Relaxed structures: La2AuZn

Biaxial strain was applied to La2AuZn in the (001) plane. Positive strain is tensile. The atoms and the rest of the lattice relaxed, so that the only stress is the imposed one.

La2AuZn (P4/mmm), +0.8% biaxial strain in the (001) plane, relaxed in PBE (Quantum ESPRESSO):
{"group": "P4/mmm", "cell": {"a": 3.825, "c": 7.409}, "sites": [["Au", "1d", 0.5, 0.5, 0.5], ["La", "2g", 0, 0, 0.2496], ["Zn", "1c", 0.5, 0.5, 0]]}

La2AuZn (P4/mmm), +1.6% biaxial strain in the (001) plane, relaxed in PBE (Quantum ESPRESSO):
{"group": "P4/mmm", "cell": {"a": 3.855, "c": 7.343}, "sites": [["Au", "1d", 0.5, 0.5, 0.5], ["La", "2g", 0, 0, 0.2494], ["Zn", "1c", 0.5, 0.5, 0]]}

La2AuZn (P4/mmm), +2.4% biaxial strain in the (001) plane, relaxed in PBE (Quantum ESPRESSO):
{"group": "P4/mmm", "cell": {"a": 3.885, "c": 7.265}, "sites": [["Au", "1d", 0.5, 0.5, 0.5], ["La", "2g", 0, 0, 0.2491], ["Zn", "1c", 0.5, 0.5, 0]]}

La2AuZn (P4/mmm), +2.4% biaxial strain in the (001) plane, other dimensions held, relaxed in PBE (Quantum ESPRESSO):
{"group": "P4/mmm", "cell": {"a": 3.885, "c": 7.468}, "sites": [["Au", "1d", 0.5, 0.5, 0.5], ["La", "2g", 0, 0, 0.2509], ["Zn", "1c", 0.5, 0.5, 0]]}
